Crystal record: TlHgInBr3Cl3 (P1)

TlHgInBr3Cl3 was derived from TlHgInCl6 (P312) by replacing 50% of the Cl by Br in an ordered pattern. Relaxed with PBEsol (GPAW) in place of PBEsol (VASP), this cell has proportions that differ by 3%, so its geometry is uncertain.

r2SCAN: meta-GGA DFT (VASP), gave the structure
HSE06: hybrid DFT (VASP), at the r2SCAN geometry

Computing times, on virtual CPUs of a shared Intel Xeon server
Method | k-points | One run
r2SCAN (VASP) | 4×4×4 | 5.8 min on 2 CPUs
LAK (VASP) | 4×4×4 | 16 min on 2 CPUs
HSE06 (VASP) | 2×2×2 | 2.9 min on 6 CPUs
DD-RSH-CAM (VASP) | 2×2×2 | 3.2 min on 6 CPUs
One run is the wall time to compute the 9-atom cell from scratch, at fixed geometry with those k-points, plus any analysis of its bands, orbitals and charges, which differs between methods. One run of DD-RSH-CAM (VASP) leaves out the run for its permittivity.

Spin-orbit coupling is left out of the properties listed below, though the crystal holds Hg and Tl. The formation energy's elemental references include the Br2 molecule.

Property | r2SCAN | HSE06
Band gap (eV) | 2.94 | 3.59
Formation energy (eV/atom) | −1.048 | n/a
Volume per atom (Å³) | 33.22 | n/a
Bulk modulus (GPa) | 14 | n/a

In r2SCAN the gap is indirect; the valence edge is mainly Cl p, Br p and Tl s; the conduction edge is mainly Hg s and Br p. The hybrid DD-RSH-CAM in the program VASP disagrees on the band gap, giving 4.59 eV. SOGGA11 in the program VASP has no result, as its relaxation didn't settle in 14 steps. Local-orbital LDA in the program SIESTA has no result, as its relaxation didn't settle in 14 steps.

At 0 K, PBEsol in the program VASP finds a vibration that is very soft or unstable, though PBEsol in the program GPAW finds no imaginary vibration at the zone centre. Its r2SCAN energy of mixing from TlHgInCl6 and TlHgInBr6 in the P312 structure is −5 meV/atom.

data_TlHgInBr3Cl3
_symmetry_space_group_name_H-M 'P1'
_symmetry_Int_Tables_number 1
_cell_length_a 6.711
_cell_length_b 6.955
_cell_length_c 7.252
_cell_angle_alpha 87.57
_cell_angle_beta 62.55
_cell_angle_gamma 84.47
loop_
_atom_site_label
_atom_site_fract_x
_atom_site_fract_y
_atom_site_fract_z
Br1 0.382 0.733 0.6053
Cl1 0.6249 0.7027 0.0244
Cl2 0.0226 0.7371 0.3648
Br2 0.344 0.2826 0.0184
Cl3 0.625 0.2748 0.3589
Br3 0.0255 0.2853 0.6182
In1 0.3486 0.505 0.3075
Hg1 0.6607 0.4958 0.6776
Tl1 0.9666 0.9838 0.0249